Crystal record: BaMoO4 (Cmcm)

BaMoO4 was built from SrMoO4 (Cmcm) by replacing Sr by Ba.

Method
PBEsol: plane-wave DFT (our DFT code), gave the structure
HSE06: hybrid DFT (our DFT code), at the PBEsol geometry

Computing times, on virtual CPUs of a shared AMD EPYC server
Method | k-points | One run
PBEsol (our DFT code) | 6×6×4 | 44 s on 1 CPU
r2SCAN (our DFT code) | 6×6×4 | 76 s on 1 CPU
HSE06 (our DFT code) | 3×3×2 | 58 s on 1 CPU
MN12-SX (VASP) | 3×3×2 | not given
HSE06+BSE (VASP) | 5×5×3 | not given
One run is the wall time to compute the 12-atom cell from scratch, at fixed geometry with those k-points, plus any analysis of its bands, orbitals and charges, which differs between methods. Semilocal runs correct the energies, forces and stresses of HSE06 (our DFT code) for a coarse k-mesh, and a single run's time leaves them out. The time of a method with +BSE in its name includes its semilocal bands and screening, but not the run whose gap it borrows.

For the thermal conductivity, force constants were fitted to randomly displaced supercells, with k-meshes of their own, for the phonons' Boltzmann equation with three-phonon, four-phonon and isotope scattering. The crystal is perfect, ordered and at its 0 K volume, and conduction and scattering by electrons are left out. With PBEsol, half of about 90 measured crystals came within a fifth and nine in ten within a factor of 1.7, not counting the softest and most anharmonic, for which no value is given. Heat that tunnels between modes is added, by Wigner's formula. Where vibrations are sensitive to thermal motion, as here, PBEsol has typically come out a sixth too low. The HSE06 k-mesh is coarse, which can put its gap about 0.05 eV off.

Structure
The crystal is orthorhombic (Cmcm). Its primitive cell in fractional coordinates:
a, b, c = 5.304, 5.304, 8.024 Å; α, β, γ = 90°, 90°, 83.48°
O 0.792 0.208 0.5752
O 0.208 0.792 0.4248
O 0.208 0.792 0.0752
O 0.792 0.208 0.9248
O 0.6903 0.6662 0.25
O 0.3097 0.3338 0.75
O 0.6662 0.6903 0.75
O 0.3338 0.3097 0.25
Ba 0.8664 0.1336 0.25
Ba 0.1336 0.8664 0.75
Mo 0.3607 0.6393 0.25
Mo 0.6393 0.3607 0.75

Stability
At 0 K, PBEsol finds no imaginary vibration at the zone centre, though the machine-learned potential PET-OMat-S finds it unstable, with imaginary vibration in a supercell of 48 atoms (down to 28i cm⁻¹).

Properties
Band gap (eV): PBEsol gives 4.05, HSE06 gives 5.53
Formation energy (eV/atom): PBEsol gives −2.562
Volume per atom (Å³): PBEsol gives 18.69
Mean lattice thermal conductivity at 300 K (W/(m K)): PBEsol gives 2.46

In PBEsol the gap is direct; the valence edge is mainly O p; the conduction edge is mainly Mo d and Ba d. TASK in the program GPAW has no result, as it didn't converge within the allowed steps. Excitons were added by the Bethe-Salpeter equation (HSE06+BSE, in VASP), on PBEsol bands moved rigidly to the gap of HSE06. In tests, such excitons' binding energies lay up to 35% above those of published calculations. The ions are held still. In a polar crystal their screening weakens the real binding, at times severalfold if it is well under 1 eV. The equation's k-mesh and limited bands can put its refractive index 5% off, or 10% near the absorption edge. HSE06's gap is often 1 to 3 eV too narrow in a wide-gap crystal, and about 1 eV in a thin film, which puts the excitons too low by as much, and an index up to 15% too high. In HSE06+BSE, the lowest direct exciton's binding energy is 2.15 eV, the lowest bright exciton's energy is 3.68 eV and the mean refractive index at 589 nm is 1.87. The binding energy counts from the smallest direct gap, and that exciton is dark or weak.

Experiment
A sample of this composition has been made, with a cell that fits I41/a (Panchal et al., 2006).